Relaxed structures: PtBi2

One point defect at a time was put into PtBi2: Pt vacancy; Bi vacancy. The perfect cell has 27 atoms. Its lattice was held, and the atoms relaxed.

A neutral Pt vacancy in PtBi2 (I4/mmm), 27-atom cell, relaxed in PBEsol (GPAW):
{"group": "I4/mmm", "cell": {"a": 10.175, "c": 12.658}, "sites": [["Bi", "4e", 0, 0, 0.3504], ["Bi", "16m", 0.1712, 0.1712, 0.1328], ["Bi", "16n", 0, 0.332, 0.3647], ["Pt", "8h", 0.1537, 0.1537, 0.5], ["Pt", "8i", 0, 0.3293, 0]]}

A neutral Bi vacancy in PtBi2 (I4/mmm), 27-atom cell, relaxed in PBEsol (GPAW):
{"group": "I4mm", "cell": {"a": 10.175, "c": 12.658}, "sites": [["Bi", "2a", 0, 0, 0.6001], ["Bi", "8c", 0.1622, 0.1622, 0.1386], ["Bi", "8c", 0.1641, 0.1641, 0.8622], ["Bi", "8d", 0, 0.3135, 0.3681], ["Bi", "8d", 0, 0.3344, 0.6383], ["Pt", "2a", 0, 0, 0.9984], ["Pt", "8c", 0.1806, 0.1806, 0.5046], ["Pt", "8d", 0, 0.3392, 0.9977]]}
